Relaxed structures: Mg3Ir2Ag

In Mg3Ir2Ag, a fraction x of the Mg atoms was replaced by Cd. Every composition used one cell of 12 atoms with 6 of these sites, and the atoms and the lattice relaxed.

Mg3Ir2Ag (P4/mmm), relaxed in r2SCAN-L (VASP):
{"group": "P4/mmm", "cell": {"a": 3.189, "c": 9.363}, "sites": [["Ag", "1d", 0.5, 0.5, 0.5], ["Ir", "2h", 0.5, 0.5, 0.1626], ["Mg", "1a", 0, 0, 0], ["Mg", "2g", 0, 0, 0.3111]]}

Mg5CdIr4Ag2 (I4/mmm), relaxed in PBEsol (our DFT code):
{"group": "I4/mmm", "cell": {"a": 4.524, "c": 18.506}, "sites": [["Ag", "4d", 0, 0.5, 0.25], ["Cd", "2a", 0, 0, 0], ["Ir", "8g", 0, 0.5, 0.0847], ["Mg", "2b", 0, 0, 0.5], ["Mg", "4e", 0, 0, 0.1586], ["Mg", "4e", 0, 0, 0.3418]]}

Mg5CdIr4Ag2 (I4/mmm), relaxed in HSE06 (our DFT code):
{"group": "I4/mmm", "cell": {"a": 4.539, "c": 18.695}, "sites": [["Ag", "4d", 0, 0.5, 0.25], ["Cd", "2a", 0, 0, 0], ["Ir", "8g", 0, 0.5, 0.0848], ["Mg", "2b", 0, 0, 0.5], ["Mg", "4e", 0, 0, 0.1564], ["Mg", "4e", 0, 0, 0.344]]}

MgCd2Ir2Ag (I4mm), relaxed in PBEsol (our DFT code):
{"group": "I4mm", "cell": {"a": 4.552, "c": 18.938}, "sites": [["Ag", "4b", 0, 0.5, 0.2485], ["Cd", "2a", 0, 0, 0.001], ["Cd", "2a", 0, 0, 0.339], ["Cd", "2a", 0, 0, 0.6619], ["Cd", "2a", 0, 0, 0.8382], ["Ir", "4b", 0, 0.5, 0.0824], ["Ir", "4b", 0, 0.5, 0.4204], ["Mg", "2a", 0, 0, 0.1562], ["Mg", "2a", 0, 0, 0.5011]]}

MgCd2Ir2Ag (I4mm), relaxed in r2SCAN-L (VASP):
{"group": "I4mm", "cell": {"a": 4.613, "c": 19.258}, "sites": [["Ag", "4b", 0, 0.5, 0.2477], ["Cd", "2a", 0, 0, 0.0011], ["Cd", "2a", 0, 0, 0.3399], ["Cd", "2a", 0, 0, 0.6614], ["Cd", "2a", 0, 0, 0.8393], ["Ir", "4b", 0, 0.5, 0.0824], ["Ir", "4b", 0, 0.5, 0.4214], ["Mg", "2a", 0, 0, 0.1537], ["Mg", "2a", 0, 0, 0.5014]]}

MgCd2Ir2Ag (I4mm), relaxed in HSE06 (our DFT code):
{"group": "I4mm", "cell": {"a": 4.58, "c": 19.188}, "sites": [["Ag", "4b", 0, 0.5, 0.248], ["Cd", "2a", 0, 0, 0.0009], ["Cd", "2a", 0, 0, 0.3413], ["Cd", "2a", 0, 0, 0.6601], ["Cd", "2a", 0, 0, 0.8405], ["Ir", "4b", 0, 0.5, 0.082], ["Ir", "4b", 0, 0.5, 0.4214], ["Mg", "2a", 0, 0, 0.1528], ["Mg", "2a", 0, 0, 0.5013]]}

MgCd5Ir4Ag2 (I4/mmm), relaxed in PBEsol (our DFT code):
{"group": "I4/mmm", "cell": {"a": 4.556, "c": 19.106}, "sites": [["Ag", "4d", 0, 0.5, 0.25], ["Cd", "2a", 0, 0, 0], ["Cd", "4e", 0, 0, 0.1613], ["Cd", "4e", 0, 0, 0.3395], ["Ir", "8g", 0, 0.5, 0.08], ["Mg", "2b", 0, 0, 0.5]]}

MgCd5Ir4Ag2 (I4/mmm), relaxed in HSE06 (our DFT code):
{"group": "I4/mmm", "cell": {"a": 4.592, "c": 19.338}, "sites": [["Ag", "4d", 0, 0.5, 0.25], ["Cd", "2a", 0, 0, 0], ["Cd", "4e", 0, 0, 0.1588], ["Cd", "4e", 0, 0, 0.3418], ["Ir", "8g", 0, 0.5, 0.0791], ["Mg", "2b", 0, 0, 0.5]]}

Cd3Ir2Ag (P4/mmm), relaxed in PBEsol (our DFT code):
{"group": "P4/mmm", "cell": {"a": 3.243, "c": 9.544}, "sites": [["Ag", "1d", 0.5, 0.5, 0.5], ["Cd", "1a", 0, 0, 0], ["Cd", "2g", 0, 0, 0.3239], ["Ir", "2h", 0.5, 0.5, 0.1644]]}

Cd3Ir2Ag (P4/mmm), relaxed in r2SCAN-L (VASP):
{"group": "P4/mmm", "cell": {"a": 3.306, "c": 9.67}, "sites": [["Ag", "1d", 0.5, 0.5, 0.5], ["Cd", "1a", 0, 0, 0], ["Cd", "2g", 0, 0, 0.3221], ["Ir", "2h", 0.5, 0.5, 0.1645]]}

Cd3Ir2Ag (P4/mmm), relaxed in HSE06 (our DFT code):
{"group": "P4/mmm", "cell": {"a": 3.273, "c": 9.65}, "sites": [["Ag", "1d", 0.5, 0.5, 0.5], ["Cd", "1a", 0, 0, 0], ["Cd", "2g", 0, 0, 0.3193], ["Ir", "2h", 0.5, 0.5, 0.1634]]}
